Crystal record: GaAl2BN4 (P-6m2)

The starting structure is that of BN (P-6m2), with 1/2 of the B replaced by Al and 1/4 of the B replaced by Ga in one ordered arrangement.

How was it computed?
Structure relaxed by PBE+D3(BJ) in the program Quantum ESPRESSO. Also run on that structure: the hybrid HSE06+D3(BJ) (our DFT code). Relaxed separately: the machine-learned potential MACE-MPA-0+D3(BJ).

Computing times, on virtual CPUs of a shared Intel Xeon (Granite Rapids) server
Method | k-points | One run
PBE+D3(BJ) (Quantum ESPRESSO) | 10×10×2 | 2.8 min on 1 CPU
r2SCAN+D4 (VASP) | 10×10×2 | not given
HSE06+D3(BJ) (our DFT code) | 6×6×1 | not given
MACE-MPA-0+D3(BJ) | n/a | under 1 s on 1 CPU
One run is the wall time to compute the 8-atom cell from scratch, at fixed geometry with those k-points, plus any analysis of its bands, orbitals and charges, which differs between methods.

A machine-learned potential finds that this structure, once disturbed, distorts and gains at least 517 meV per atom.

Where are the atoms?
The crystal is hexagonal (P-6m2). Its primitive cell in extended XYZ format, in Å:
8
Lattice="3.0455 0 0 -1.5228 2.6375 0 0 0 11.953" pbc="T T T"
B 0 0 0
N 0 0 9.053
N 0 1.758 0
N 0 0 2.9
N 0 1.758 5.977
Al 1.523 0.879 9.069
Al 1.523 0.879 2.884
Ga 0 0 5.977

Al has 3 N at 1.76 Å; Ga has 3 N at 1.76 Å; B has 3 N at 1.76 Å.

What is known of its stability?
At 0 K, PBE+D3(BJ) in our DFT code finds it unstable against strain.

What does the calculation predict?
Band gap (eV): PBE+D3(BJ) gives 1.87, HSE06+D3(BJ) gives 2.99
Formation energy (eV/atom): PBE+D3(BJ) gives −0.374, MACE-MPA-0+D3(BJ) gives −0.391
Volume per atom (Å³): PBE+D3(BJ) gives 12.00, MACE-MPA-0+D3(BJ) gives 10.92
Harmonic-mean electron mass (m_e): PBE+D3(BJ) gives 0.291
Harmonic-mean hole mass (m_e): PBE+D3(BJ) gives 0.53
Highest TO phonon at Γ (cm⁻¹): MACE-MPA-0+D3(BJ) gives 950

In PBE+D3(BJ) the gap is direct; the valence edge is mainly N p; the conduction edge is mainly B s and N s.